Relaxed structures from a DFT study of Mg on Ce's site in CeO2 (Fm-3m)

They can include metastable forms and reference structures, such as a clean host or a free molecule. Learned potentials proposed many of the starting structures, and made any amorphous part.

A periodic cell (Ce19MgO40, charge -2), relaxed in r2SCAN:
60
Lattice="-2.7188 5.4377 8.1565 8.1565 5.4377 2.7188 -8.1565 5.4377 -2.7188" pbc="T T T"
O -6.792 6.795 -1.363
Mg 0.018 0.018 0.011
Ce -2.689 2.679 0
Ce -5.458 5.438 -0.039
Ce 0.001 5.438 0
Ce -2.688 8.198 -0.001
O -1.357 6.798 1.35
O -4.077 4.07 1.354
O -1.357 4.081 1.35
O 1.349 4.077 1.359
O 4.065 4.083 1.375
O -6.792 6.79 1.361
O -4.076 6.805 1.356
O 1.351 6.795 1.358
O 4.066 6.797 1.373
O -4.083 9.523 1.364
O -1.361 9.514 1.371
O 1.37 9.513 1.365
Ce -0.002 2.679 2.69
Ce -2.726 5.439 2.707
Ce 2.707 5.438 2.726
Ce -5.437 8.157 2.72
Ce 0.002 8.195 2.688
Ce -2.678 10.874 2.698
O -1.373 4.08 4.066
O 1.355 4.071 4.08
O -4.081 6.792 4.077
O -1.373 6.795 4.065
O 1.356 6.805 4.079
O 4.075 6.789 4.082
O 6.794 6.806 4.092
O -9.515 9.518 4.073
O -6.793 9.524 4.076
O -4.072 9.51 4.08
O -1.343 9.517 4.091
O 1.363 9.525 4.084
O -4.072 12.244 4.079
O -1.344 12.232 4.093
Ce 2.72 8.157 5.438
Ce -5.424 10.877 5.43
Ce -0.04 5.438 5.458
Ce -2.714 8.117 5.469
Ce 0.008 10.876 5.451
Ce -2.718 13.636 5.469
O -4.084 6.798 6.797
O -1.354 6.803 6.788
O 1.364 6.79 6.795
O -6.783 9.52 6.783
O -4.068 9.514 6.799
O -1.36 9.519 6.808
O 1.361 9.508 6.803
O 4.076 9.526 6.792
O -6.785 12.234 6.784
O -4.067 12.231 6.8
O -1.361 12.236 6.807
O 1.359 12.244 6.801
Ce -0.029 8.12 8.159
Ce 2.741 10.876 8.199
Ce -0.031 13.634 8.158
O 4.064 9.507 9.506

A periodic cell (Ce19MgO40), relaxed in r2SCAN:
60
Lattice="-2.7188 5.4377 8.1565 8.1565 5.4377 2.7188 -8.1565 5.4377 -2.7188" pbc="T T T"
O -4.045 4.069 -1.343
O -4.206 6.816 -1.327
Ce -2.657 2.655 0.004
Ce -5.377 5.324 0.033
Ce 0.006 5.439 0.026
Ce -2.712 8.174 0.034
Mg -0.085 10.431 0.05
O -6.802 6.778 1.091
O -4.06 4.05 1.373
O 1.38 3.971 1.399
O -1.359 4.105 1.372
O 4.108 4.115 1.379
O -4.075 6.763 1.384
O -1.354 6.794 1.419
O 1.347 6.768 1.386
O -4.102 9.499 1.369
O -1.373 9.487 1.381
O 1.356 9.527 1.429
Ce -0.104 2.758 2.745
Ce 2.714 5.44 2.734
Ce -5.434 8.157 2.699
Ce -0.003 8.172 2.75
Ce -2.677 10.887 2.711
Ce -2.718 5.466 2.753
O -1.363 4.098 4.085
O 1.327 4.066 4.122
O -4.076 6.829 4.064
O 1.373 6.778 4.1
O 4.092 6.768 4.076
O -9.507 9.51 4.106
O -6.783 9.536 4.104
O -4.089 9.53 4.087
O 1.383 9.5 4.137
O -1.354 9.551 4.096
O -4.07 12.25 4.102
O -1.355 6.82 4.202
O 6.804 6.83 4.186
O -1.356 12.273 4.158
Ce -0.005 10.898 5.43
Ce 0.018 5.396 5.478
Ce 2.751 8.144 5.457
Ce -2.781 8.201 5.456
Ce -5.441 10.895 5.457
Ce -2.736 13.631 5.507
O -4.121 6.866 6.75
O 1.346 12.272 6.707
O 1.382 6.824 6.815
O 4.095 9.543 6.822
O -4.059 9.554 6.814
O -1.33 9.555 6.806
O 1.399 9.562 6.814
O -4.126 12.238 6.841
O -1.382 12.242 6.847
O -1.349 6.836 6.873
Ce 0.098 8.272 8.132
Ce 2.774 10.917 8.202
Ce -0.03 13.622 8.171
O -1.588 6.624 8.303
O 1.333 12.238 9.505
O 4.084 9.513 9.556

A periodic cell (Ce19MgO40, charge +2), relaxed in r2SCAN:
60
Lattice="-2.7188 5.4377 8.1565 8.1565 5.4377 2.7188 -8.1565 5.4377 -2.7188" pbc="T T T"
O -4.205 6.831 -1.355
Ce -2.649 2.701 -0.011
Ce -5.362 5.343 0.038
Ce 0.013 5.45 0.009
Ce -2.71 8.166 0.031
Mg -0.251 10.51 0.016
O 1.122 1.144 0.666
O -6.799 6.787 1.098
O -4.053 4.05 1.371
O 1.387 4.003 1.367
O -1.348 4.1 1.352
O -4.059 6.765 1.38
O 1.383 6.792 1.35
O -4.091 9.509 1.352
O -1.382 9.482 1.363
O 1.384 9.541 1.376
O -1.33 6.794 1.459
Ce -0.072 2.775 2.744
Ce 2.747 5.467 2.713
Ce -5.426 8.16 2.68
Ce 0.016 8.189 2.723
Ce -2.683 10.883 2.689
Ce -2.718 5.462 2.752
O -1.353 4.104 4.066
O 1.355 4.077 4.09
O 1.404 6.784 4.056
O 4.134 6.789 4.069
O 6.884 6.807 4.075
O -4.082 6.851 4.075
O -9.494 9.544 4.075
O -6.768 9.549 4.082
O 1.379 9.503 4.106
O -4.072 9.562 4.059
O -1.35 9.562 4.056
O -4.129 12.27 4.1
O -1.378 12.277 4.089
O -1.342 6.828 4.323
Ce 0.062 5.375 5.409
Ce 2.741 8.159 5.436
Ce -2.783 8.255 5.39
Ce -5.455 10.909 5.437
Ce 0.003 10.905 5.402
Ce -2.744 13.627 5.479
O 1.345 12.281 6.678
O -3.982 6.831 6.788
O 1.24 6.845 6.782
O -1.319 9.443 6.773
O -6.757 9.535 6.798
O -4.059 9.555 6.78
O 1.412 9.582 6.812
O 4.106 9.554 6.804
O -4.12 12.235 6.849
O -1.378 12.219 6.802
O -1.589 6.583 7.478
Ce -0.002 13.628 8.142
Ce 0.132 8.321 8.156
Ce 2.786 10.911 8.172
O 4.073 9.497 9.521
O 1.398 9.572 9.518
O 1.412 12.271 9.475

A periodic cell (Ce19MgO40, charge +4, atomic moments summing to 1.8 μB), relaxed in r2SCAN:
60
Lattice="-2.7188 5.4377 8.1565 8.1565 5.4377 2.7188 -8.1565 5.4377 -2.7188" pbc="T T T"
O -4.086 4.103 -1.345
O -4.195 6.861 -1.34
Ce -2.7 2.737 -0.001
Ce -5.336 5.385 0.046
Ce 0.009 5.446 0.013
Ce -2.728 8.131 0.046
Mg -0.387 10.475 0.034
O 1.276 1.156 0.627
O -6.795 6.807 1.102
O 1.243 9.622 1.124
O 1.398 6.823 1.34
O -4.131 9.522 1.35
O 1.395 4.012 1.361
O -4.059 4.085 1.37
O -1.354 4.055 1.408
O -4.07 6.765 1.419
O -1.456 9.416 1.403
O -1.325 6.743 1.46
Ce 2.74 5.482 2.715
Ce -0.032 8.143 2.717
Ce -5.435 8.172 2.696
Ce -2.742 10.845 2.696
Ce -0.055 2.812 2.761
Ce -2.703 5.448 2.787
O 6.952 6.699 3.873
O 1.374 9.511 3.976
O -1.387 12.27 3.969
O 1.339 4.103 4.082
O 1.395 6.786 4.072
O 4.137 6.813 4.074
O -4.082 9.545 4.073
O -6.794 9.55 4.072
O -1.362 9.559 4.075
O -4.145 12.258 4.105
O -1.333 4.094 4.181
O -4.061 6.847 4.168
O -1.332 6.838 4.313
O -9.588 9.585 4.279
Ce 0.09 5.414 5.407
Ce 2.753 8.174 5.415
Ce -2.759 8.284 5.403
Ce -5.458 10.906 5.444
Ce 0.004 10.922 5.358
Ce -2.785 13.578 5.476
O -1.367 12.228 6.744
O 1.359 12.28 6.678
O 1.252 6.872 6.783
O -4.075 9.516 6.796
O -1.305 9.458 6.774
O 4.126 9.543 6.806
O 1.448 9.613 6.753
O -4.117 12.192 6.851
O -3.918 6.741 6.982
O -1.449 6.603 7.504
Ce 0.224 8.434 8.138
Ce 0.052 13.562 8.125
Ce 2.802 10.908 8.18
O 4.023 9.432 9.505
O 1.408 9.616 9.52
O 1.445 12.288 9.465

A periodic cell (Ce19MgO40, charge -1, atomic moments summing to 0.9 μB), relaxed in r2SCAN:
60
Lattice="-2.7188 5.4377 8.1565 8.1565 5.4377 2.7188 -8.1565 5.4377 -2.7188" pbc="T T T"
O -4.078 6.805 -1.36
O -6.789 6.776 -1.339
Ce -2.68 2.688 -0.001
Ce -5.422 5.43 0.006
Ce 0.009 5.444 0.018
Ce -2.689 8.195 0.004
O -4.064 4.075 1.367
O -1.351 4.079 1.368
O 1.362 4.066 1.367
O 4.073 4.084 1.371
O -6.784 6.799 1.361
O -4.07 6.806 1.363
O -1.351 6.801 1.37
O 1.36 6.832 1.366
O 4.069 6.799 1.375
O -4.066 9.526 1.365
O -1.335 9.525 1.366
O 1.353 9.584 1.359
Ce -0.015 2.704 2.72
Ce -2.719 5.446 2.721
Ce 2.719 5.444 2.732
Ce -5.425 8.166 2.721
Ce -0.005 8.201 2.709
Ce -2.666 10.875 2.707
O -1.366 4.088 4.081
O 1.362 4.077 4.085
O -4.074 6.797 4.076
O -1.358 6.808 4.089
O 1.37 6.809 4.081
O 4.109 6.797 4.085
O 6.854 6.782 4.076
O -9.515 9.513 4.079
O -6.789 9.532 4.085
O -4.07 9.517 4.089
O -1.341 9.527 4.097
O 1.376 9.523 4.082
O -4.073 12.239 4.085
O -1.344 12.242 4.092
Ce 2.735 8.155 5.439
Ce -5.42 10.884 5.44
Ce -0.027 5.444 5.467
Ce -2.719 8.129 5.475
Ce 0.013 10.882 5.451
Ce -2.722 13.627 5.471
O -4.093 6.804 6.787
O -1.371 6.789 6.827
O 1.362 6.8 6.801
O -6.787 9.514 6.799
O -4.066 9.525 6.813
O -1.353 9.519 6.811
O 1.358 9.51 6.797
O 4.08 9.524 6.798
O -4.069 12.241 6.816
O -1.354 12.234 6.812
O 1.356 12.258 6.803
Ce -0.011 8.138 8.137
Ce -0.018 13.637 8.147
Ce 2.733 10.882 8.187
O 4.07 9.522 9.514
Mg 5.359 10.835 10.733

A periodic cell (Ce19MgO40, charge +1, atomic moments summing to 0.9 μB), relaxed in r2SCAN:
60
Lattice="-2.7188 5.4377 8.1565 8.1565 5.4377 2.7188 -8.1565 5.4377 -2.7188" pbc="T T T"
O -4.236 6.826 -1.343
Ce -2.652 2.671 -0.009
Ce -5.371 5.323 0.046
Ce 0.004 5.442 0.021
Ce -2.72 8.157 0.038
Mg -0.154 10.351 0.067
O -6.801 6.776 1.097
O -4.06 4.045 1.379
O 1.387 3.974 1.382
O -1.355 4.087 1.358
O 4.121 4.138 1.38
O -4.067 6.757 1.381
O 1.363 6.781 1.374
O -1.393 9.447 1.392
O -4.104 9.499 1.364
O 1.348 9.555 1.41
O -1.344 6.776 1.451
Ce -0.095 2.758 2.747
Ce 2.731 5.456 2.732
Ce -5.439 8.161 2.689
Ce -2.682 10.889 2.7
Ce -2.717 5.45 2.754
Ce 0.011 8.165 2.751
O -1.355 4.1 4.079
O 1.333 4.071 4.11
O -4.073 6.844 4.052
O 1.395 6.77 4.083
O 4.127 6.777 4.073
O 6.877 6.796 4.132
O -9.517 9.526 4.1
O -4.089 9.541 4.079
O 1.376 9.489 4.131
O -6.791 9.55 4.09
O -1.357 9.555 4.074
O -4.104 12.257 4.102
O -1.37 12.269 4.126
O -1.344 6.825 4.279
Ce 0.031 5.374 5.442
Ce -2.795 8.234 5.411
Ce -5.458 10.906 5.444
Ce -0.002 10.905 5.42
Ce 2.749 8.149 5.455
Ce -2.741 13.629 5.496
O -4.084 6.877 6.73
O 1.344 12.286 6.694
O 1.319 6.845 6.795
O -6.768 9.523 6.801
O -1.321 9.52 6.786
O 4.107 9.549 6.823
O -4.056 9.56 6.794
O 1.415 9.585 6.82
O -4.139 12.231 6.849
O -1.387 12.232 6.832
O -1.385 6.809 7.13
Ce 0.145 8.334 8.152
Ce 2.791 10.932 8.194
Ce -0.023 13.625 8.156
O -1.656 6.547 8.428
O 1.36 12.257 9.498
O 4.074 9.495 9.553

A periodic cell (Ce19MgO40, charge +3, atomic moments summing to 0.9 μB), relaxed in r2SCAN:
60
Lattice="-2.7188 5.4377 8.1565 8.1565 5.4377 2.7188 -8.1565 5.4377 -2.7188" pbc="T T T"
O -4.071 4.105 -1.344
O -4.19 6.843 -1.333
Ce -2.712 2.742 -0.005
Ce -5.355 5.377 0.036
Ce 0.008 5.441 0.009
Ce -2.711 8.156 0.045
Mg -0.271 10.499 0.051
O 1.24 1.189 0.637
O -6.798 6.804 1.089
O 1.38 6.781 1.339
O 1.319 9.542 1.258
O 1.389 4.013 1.366
O -4.068 4.084 1.374
O -1.359 4.083 1.398
O -4.065 6.774 1.425
O -1.413 9.448 1.392
O -4.107 9.519 1.351
O -1.333 6.772 1.459
Ce -0.054 2.802 2.734
Ce 2.738 5.476 2.72
Ce -5.432 8.167 2.697
Ce -0.016 8.16 2.72
Ce -2.725 10.849 2.683
Ce -2.711 5.459 2.782
O 6.899 6.746 3.904
O 1.374 9.51 4.028
O -1.385 12.28 3.98
O -1.334 4.097 4.133
O 1.342 4.091 4.081
O 1.39 6.787 4.064
O 4.125 6.809 4.077
O -6.768 9.541 4.068
O -4.072 9.543 4.069
O -1.358 9.561 4.069
O -4.131 12.259 4.107
O -4.069 6.847 4.162
O -9.515 9.534 4.155
O -1.342 6.833 4.321
Ce 0.085 5.407 5.414
Ce 2.741 8.161 5.425
Ce -2.757 8.28 5.407
Ce -5.457 10.905 5.44
Ce 0.002 10.912 5.368
Ce -2.774 13.6 5.476
O -1.378 12.21 6.747
O 1.347 12.271 6.672
O 1.262 6.85 6.783
O -4.068 9.546 6.786
O -1.314 9.462 6.77
O 4.113 9.543 6.807
O 1.428 9.588 6.774
O -4.121 12.221 6.849
O -3.978 6.795 6.952
O -1.48 6.614 7.469
Ce 0.17 8.365 8.144
Ce 0.011 13.586 8.135
Ce 2.787 10.895 8.184
O 4.061 9.472 9.524
O 1.412 9.588 9.519
O 1.406 12.27 9.464

A periodic cell (Ce19MgO40, charge +4, atomic moments summing to 1.7 μB), relaxed in r2SCAN:
60
Lattice="-2.7188 5.4377 8.1565 8.1565 5.4377 2.7188 -8.1565 5.4377 -2.7188" pbc="T T T"
Mg -8.014 5.575 -2.24
O -4.076 6.775 -1.352
O -4.064 4.07 -1.332
O -6.753 6.861 -1.281
Ce -5.446 5.454 -0.002
Ce -2.722 2.798 0.054
Ce -2.749 8.061 0.063
O 1.454 4.114 1.322
O -1.339 6.775 1.334
O 1.418 6.8 1.308
O -4.085 9.481 1.333
O -1.343 9.509 1.254
O 1.38 9.54 1.28
O -4.059 4.079 1.406
O -1.319 4.106 1.394
O -6.804 6.826 1.391
O -4.069 6.784 1.421
Ce 0.017 8.188 2.636
Ce -2.743 10.799 2.616
Ce 0.079 2.765 2.699
Ce 2.78 5.448 2.694
Ce -5.482 8.159 2.723
Ce -2.704 5.433 2.755
O 6.851 6.807 3.948
O -1.377 12.195 3.888
O 1.387 4.129 4.048
O 1.382 6.818 4.03
O 4.096 6.797 4.034
O -4.169 9.49 4.048
O -1.403 9.505 4.015
O 1.344 9.531 4.036
O -4.13 12.152 3.997
O -1.342 6.812 4.06
O -7.041 9.526 4.068
O -1.335 4.057 4.177
O -4.078 6.779 4.197
Ce -2.726 13.374 5.21
Ce 0.045 5.508 5.317
Ce -2.702 8.225 5.382
Ce 2.692 8.157 5.402
Ce -5.488 10.861 5.426
Ce 0 10.867 5.389
O -4.091 12.296 6.736
O -1.348 12.315 6.694
O 1.269 6.817 6.77
O -4.089 9.499 6.783
O -1.357 9.515 6.755
O 1.347 9.53 6.761
O 1.364 12.218 6.801
O -1.528 6.714 6.858
O 4.065 9.46 6.887
O -2.074 15.11 6.946
O -3.696 6.664 7.158
Ce 2.649 10.874 8.048
Ce -2.7 10.885 8.119
Ce -0.001 8.151 8.185
Ce 0.047 13.553 8.22
O 1.576 9.497 9.483
O 1.499 12.25 9.492
O 4.765 9.691 9.708

A periodic cell (Ce19MgO40, charge +4, atomic moments summing to 1.7 μB), relaxed in r2SCAN:
60
Lattice="-2.7188 5.4377 8.1565 8.1565 5.4377 2.7188 -8.1565 5.4377 -2.7188" pbc="T T T"
O -4.258 6.806 -1.358
O -4.21 4.058 -1.348
O -7.117 6.823 -1.331
Ce -2.766 2.803 -0.058
Ce -2.74 8.122 -0.062
Ce -5.402 5.435 0.066
O 1.043 9.564 1.058
O -0.263 1.151 1.19
O -4.097 4.089 1.322
O -6.79 6.832 1.329
O 1.419 6.796 1.339
O -3.999 9.486 1.345
O -1.237 9.571 1.267
O -1.389 3.975 1.411
O 1.363 4.076 1.375
O -4.076 6.767 1.364
O -1.348 6.766 1.352
Ce -2.73 5.436 2.732
Ce 2.777 5.441 2.701
Ce -5.428 8.135 2.73
Ce -0.014 8.084 2.702
Ce -2.774 10.799 2.793
Ce 0.013 2.907 2.903
O 1.35 9.521 3.937
O -1.409 12.241 3.944
O -1.388 9.495 4.048
O 1.402 4.142 4.129
O -4.078 6.77 4.118
O -1.326 6.803 4.08
O 1.44 6.807 4.066
O 4.313 6.797 4.061
O -6.827 9.491 4.089
O -4.106 9.494 4.074
O -4.152 12.177 4.07
O -1.362 4.114 4.222
O -9.567 9.445 4.185
Ce -2.726 8.146 5.427
Ce 2.729 8.135 5.395
Ce -5.516 10.854 5.427
Ce -0.021 10.871 5.371
Ce -2.798 13.527 5.426
Ce -0.017 5.48 5.492
O 1.344 9.498 6.715
O 4.074 9.471 6.723
O -1.4 12.182 6.733
O -1.536 6.772 6.836
O 1.27 6.808 6.794
O -4.147 9.484 6.793
O -1.374 9.507 6.778
O -4.162 12.167 6.795
O 1.336 12.191 6.752
O -3.951 6.717 6.938
Ce -0.013 8.231 8.079
Ce -2.731 10.847 8.149
Ce 2.721 10.791 8.095
Ce 0.021 13.496 8.087
O 4.014 9.412 9.41
O 1.327 9.516 9.462
O 1.486 12.228 9.479
Mg 5.279 10.584 10.531

A periodic cell (Ce19MgO40, charge +1, atomic moments summing to 0.9 μB), relaxed in r2SCAN:
60
Lattice="-2.7188 5.4377 8.1565 8.1565 5.4377 2.7188 -8.1565 5.4377 -2.7188" pbc="T T T"
O -4.069 4.098 -1.344
O -7.133 6.808 -1.349
O -4.277 6.819 -1.339
Ce -2.741 2.757 -0.085
Ce -5.436 5.373 0.045
Ce -0.013 5.436 0.012
Ce -2.732 8.175 0.016
O -0.273 1.099 1.106
O -4.102 4.072 1.34
O -6.793 6.842 1.339
O 1.331 6.794 1.339
O -1.373 3.974 1.394
O 1.375 4.078 1.411
O 4.088 4.114 1.371
O -4.073 6.775 1.402
O -1.363 6.782 1.369
O 4.036 6.833 1.358
O -4.127 9.491 1.383
O 1.364 9.533 1.367
O -1.416 9.553 1.368
Ce -2.73 5.46 2.737
Ce 2.745 5.47 2.727
Ce 0.01 8.2 2.69
Ce -5.449 8.145 2.759
Ce -2.755 10.759 2.793
Ce 0.002 2.892 2.886
O -1.375 12.267 3.944
O -1.383 4.145 4.12
O 1.339 4.147 4.143
O -4.069 6.773 4.14
O -1.334 6.832 4.096
O 1.474 6.848 4.069
O 4.348 6.779 4.083
O -9.539 9.472 4.058
O -4.088 9.477 4.104
O -1.357 9.524 4.117
O 1.352 9.547 4.093
O -6.814 9.553 4.113
O -4.106 12.187 4.097
Ce 2.754 8.163 5.442
Ce -5.471 10.882 5.449
Ce -0.002 10.894 5.43
Ce -2.757 13.585 5.442
Ce -0.031 5.493 5.508
Ce -2.704 8.103 5.514
O -1.411 12.208 6.747
O -1.334 6.802 6.837
O 1.374 6.846 6.805
O -4.07 9.519 6.809
O -1.352 9.525 6.83
O 1.36 9.536 6.801
O 4.073 9.497 6.777
O -4.165 12.212 6.82
O 1.336 12.255 6.782
O -4.115 6.774 6.901
Mg -2.745 15.947 7.865
Ce 0.024 8.22 8.097
Ce -0.061 13.631 8.141
Ce 2.732 10.884 8.199
O 4.061 9.457 9.48

A periodic cell (Ce19MgO40, charge +1, atomic moments summing to 0.9 μB), relaxed in r2SCAN:
60
Lattice="-2.7188 5.4377 8.1565 8.1565 5.4377 2.7188 -8.1565 5.4377 -2.7188" pbc="T T T"
O -4.186 6.834 -1.349
Ce -2.659 2.674 -0.011
Ce -5.365 5.334 0.025
Ce 0.011 5.45 0.015
Ce -2.698 8.171 0.033
Mg -0.236 10.534 0.007
O 1.152 1.146 0.532
O -6.798 6.783 1.078
O -1.351 4.099 1.347
O 1.386 3.995 1.371
O -4.057 4.051 1.368
O 4.12 4.142 1.377
O -4.063 6.765 1.376
O 1.366 6.777 1.359
O -4.092 9.505 1.361
O -1.372 9.488 1.361
O 1.384 9.522 1.412
O -1.342 6.795 1.464
Ce -0.09 2.76 2.735
Ce -2.717 5.458 2.75
Ce 2.731 5.463 2.723
Ce -5.432 8.162 2.683
Ce 0.021 8.188 2.722
Ce -2.679 10.894 2.693
O -1.352 4.102 4.059
O 1.342 4.073 4.101
O -4.077 6.847 4.058
O 1.392 6.781 4.066
O 4.113 6.782 4.07
O 6.847 6.808 4.113
O -9.502 9.519 4.075
O -4.077 9.545 4.076
O 1.378 9.503 4.123
O -6.776 9.552 4.086
O -1.354 9.555 4.06
O -4.115 12.265 4.098
O -1.367 12.272 4.116
O -1.351 6.819 4.33
Ce 0.043 5.369 5.432
Ce -2.793 8.231 5.413
Ce 2.744 8.158 5.441
Ce -5.447 10.908 5.442
Ce 0.004 10.907 5.408
Ce -2.731 13.633 5.492
O 1.347 12.287 6.677
O -4.049 6.828 6.768
O 1.29 6.845 6.782
O -6.755 9.533 6.792
O -1.317 9.475 6.773
O -4.054 9.551 6.792
O 1.416 9.586 6.814
O 4.111 9.554 6.809
O -1.377 12.213 6.818
O -4.116 12.234 6.851
O -1.472 6.691 7.341
Ce 0.149 8.324 8.154
Ce 2.786 10.929 8.183
Ce -0.026 13.63 8.15
O 4.076 9.501 9.528
O 1.373 12.267 9.487

A periodic cell (Ce19MgO40, charge -2), relaxed in r2SCAN:
60
Lattice="-2.7188 5.4377 8.1565 8.1565 5.4377 2.7188 -8.1565 5.4377 -2.7188" pbc="T T T"
O -6.782 6.844 -1.324
Ce -2.712 2.687 -0.003
Ce -0.023 5.449 -0.007
Ce -5.489 5.452 -0.05
Ce -2.71 8.207 -0.011
O -1.378 4.106 1.339
O 1.328 4.104 1.348
O -4.105 6.813 1.336
O -1.386 6.808 1.342
O 1.325 9.546 1.315
O -4.103 4.082 1.352
O 4.05 4.077 1.361
O -6.822 6.791 1.373
O 1.323 6.819 1.356
O 4.025 6.789 1.369
O -4.11 9.529 1.351
O -1.391 9.52 1.363
Ce -0.031 2.686 2.679
Ce -2.752 5.444 2.698
Ce 2.677 5.445 2.721
Ce -5.461 8.16 2.711
Ce -0.033 8.207 2.68
Ce -2.704 10.886 2.684
O -1.399 4.086 4.051
O 1.326 4.075 4.073
O -4.103 6.787 4.051
O -1.397 6.801 4.061
O 1.321 6.81 4.073
O 4.031 6.796 4.071
O 6.736 6.845 4.113
O -9.528 9.494 4.053
O -6.814 9.531 4.069
O -4.099 9.51 4.071
O -1.372 9.525 4.083
O 1.34 9.525 4.056
O -4.098 12.245 4.066
O -1.372 12.236 4.099
Ce 2.69 8.163 5.429
Ce -5.448 10.882 5.42
Ce -0.018 10.873 5.441
Ce -0.064 5.447 5.451
Ce -2.747 8.12 5.463
Ce -2.743 13.632 5.453
O -4.152 6.846 6.752
O -1.401 6.769 6.797
O 1.334 6.798 6.784
O -6.812 9.518 6.782
O -4.093 9.545 6.792
O -1.389 9.505 6.798
O 1.332 9.516 6.787
O 4.048 9.522 6.792
O -6.8 12.23 6.769
O -1.379 12.224 6.802
O 1.338 12.248 6.805
O -4.092 12.254 6.787
Ce -0.063 8.117 8.149
Mg -2.653 16.127 8.071
Ce 2.72 10.882 8.191
Ce -0.045 13.631 8.154
O 4.082 9.545 9.527

A periodic cell (Ce19MgO40, charge -2), relaxed in r2SCAN:
60
Lattice="-2.7188 5.4377 8.1565 8.1565 5.4377 2.7188 -8.1565 5.4377 -2.7188" pbc="T T T"
O -6.785 6.766 -1.359
Ce -2.676 2.662 0.008
Ce -5.436 5.427 -0.019
Ce 0.014 5.43 0.021
Ce -2.672 8.186 0.016
O -4.063 4.058 1.36
O -1.347 4.075 1.364
O 1.355 4.06 1.377
O 4.061 4.073 1.393
O -6.783 6.781 1.372
O -4.069 6.791 1.367
O -1.345 6.777 1.366
O 1.36 6.789 1.376
O 4.069 6.784 1.385
O -4.088 9.511 1.373
O -1.375 9.48 1.409
O 1.38 9.514 1.363
Ce 0.002 2.668 2.701
Ce -2.715 5.428 2.718
Ce 2.708 5.429 2.737
Ce -5.423 8.14 2.736
Ce -0.004 8.185 2.698
Ce -2.672 10.856 2.711
O -1.359 4.062 4.088
O 1.36 4.059 4.099
O -4.067 6.778 4.082
O -1.361 6.78 4.085
O 1.355 6.796 4.096
O 4.072 6.773 4.093
O 6.768 6.823 4.141
O -9.519 9.529 4.108
O -6.79 9.509 4.09
O -4.07 9.495 4.098
O -1.333 9.506 4.116
O 1.375 9.511 4.087
O -4.06 12.237 4.093
O -1.332 12.216 4.122
Ce 2.734 8.15 5.447
Mg -10.584 10.862 5.444
Ce -5.408 10.867 5.447
Ce -0.026 5.43 5.467
Ce -2.709 8.105 5.482
Ce 0.023 10.856 5.466
Ce -2.718 13.624 5.49
O -4.09 6.809 6.783
O -1.342 6.782 6.818
O 1.378 6.78 6.807
O -6.772 9.507 6.79
O -4.051 9.507 6.815
O -1.348 9.509 6.826
O 1.375 9.491 6.818
O 4.095 9.516 6.792
O -6.77 12.225 6.796
O -4.051 12.206 6.817
O -1.344 12.229 6.818
O 1.371 12.229 6.816
Ce -0.013 8.119 8.178
Ce 2.755 10.861 8.214
Ce -0.017 13.607 8.176
O 4.041 9.461 9.491

A periodic cell (Ce38MgO78, charge -2), relaxed in r2SCAN:
117
Lattice="-8.1565 5.4377 8.1565 -8.1565 -8.1565 5.4377 8.1565 5.4377 8.1565" pbc="T T T"
O -1.366 -1.367 1.365
Ce -2.678 -0.003 2.678
O -4.083 -4.083 4.075
O -4.078 -1.366 4.077
O -1.355 -1.36 4.082
O -4.075 1.362 4.073
O -1.356 1.35 4.088
O 1.356 1.351 4.085
Mg -8.139 -8.141 5.447
Ce -5.479 -5.478 5.44
Ce -2.725 -2.722 5.429
Ce -5.433 0.008 5.435
Ce -0.002 -0.002 5.436
Ce -2.724 2.715 5.436
Ce 2.723 2.717 5.436
O -6.797 -6.798 6.799
O -6.801 -4.077 6.797
O -4.081 -4.08 6.804
O -6.796 -1.36 6.798
O -4.078 -1.36 6.797
O -1.363 -1.36 6.799
O -6.801 1.356 6.797
O -4.082 1.361 6.791
O -1.36 1.358 6.807
O 1.359 1.358 6.806
O -6.794 4.076 6.791
O -4.074 4.083 6.801
O -1.359 4.075 6.8
O 1.355 4.074 6.799
O 4.07 4.083 6.802
Ce -8.158 -5.482 8.119
Ce -5.433 -2.727 8.16
Ce -8.157 0 8.153
Ce -2.725 0.004 8.165
Ce -0.001 2.711 8.168
Ce -5.48 2.759 8.154
Ce -2.723 5.438 8.158
Ce 2.722 5.437 8.155
O -9.523 -4.085 9.517
O -6.792 -4.084 9.518
O -4.074 -4.082 9.52
O -9.517 -1.369 9.516
O -6.797 -1.368 9.515
O -4.077 -1.353 9.518
O -1.355 -1.359 9.513
O -9.512 1.35 9.507
O -6.803 1.35 9.508
O -4.083 1.364 9.519
O -1.367 1.361 9.523
O 1.365 1.361 9.521
O -6.791 4.07 9.52
O -4.074 4.083 9.511
O -1.356 4.081 9.519
O 1.356 4.081 9.52
O 4.072 4.082 9.511
Ce -8.159 2.757 10.83
Ce -5.479 5.435 10.835
Ce -8.157 -2.731 10.868
Ce -2.678 -2.717 10.917
Ce -10.881 0.003 10.872
Ce -5.433 0.002 10.873
Ce 0 -0.038 10.92
Ce -2.725 2.717 10.878
Ce 2.724 2.716 10.878
Ce -0.002 5.449 10.883
O -12.23 -1.364 12.24
O -9.514 -1.362 12.231
O -6.802 -1.362 12.232
O -4.083 -1.363 12.239
O -1.364 -1.353 12.234
O -9.524 1.358 12.229
O -6.791 1.358 12.228
O -4.075 1.355 12.232
O -1.355 1.368 12.242
O 1.354 1.369 12.244
O -6.803 4.078 12.239
O -4.081 4.072 12.232
O -1.361 4.087 12.236
O 1.359 4.088 12.235
O -4.084 6.8 12.231
O -1.366 6.804 12.233
O 1.365 6.803 12.234
Ce -8.157 0.007 13.582
Ce -2.678 -0.041 13.596
Ce -5.432 2.715 13.586
Ce 0 2.719 13.598
Ce -2.725 5.445 13.591
Ce -0.001 8.202 13.632
O -12.232 -1.364 14.949
O -4.085 -1.365 14.95
O -9.516 1.361 14.944
O -6.798 1.36 14.944
O -4.076 6.799 14.946
O -1.372 9.505 14.939
O -9.514 -1.356 14.952
O -6.8 -1.356 14.951
O -1.366 -1.353 14.964
O -4.076 1.358 14.959
O -1.356 1.363 14.954
O -6.795 4.079 14.952
O -4.08 4.078 14.954
O -1.362 4.077 14.953
O -1.356 6.791 14.954
Ce -10.881 0.002 16.315
Ce -5.434 0.004 16.315
Ce -8.155 2.722 16.315
Ce -2.725 2.711 16.316
Ce -5.433 5.441 16.322
Ce -2.678 8.197 16.31
O -9.513 1.368 17.662
O -6.801 1.368 17.664
O -4.083 1.356 17.678
O -6.803 4.079 17.669
O -4.08 4.085 17.674
O -4.075 6.801 17.676
Ce -5.48 2.721 19.071
O -6.79 4.088 20.386
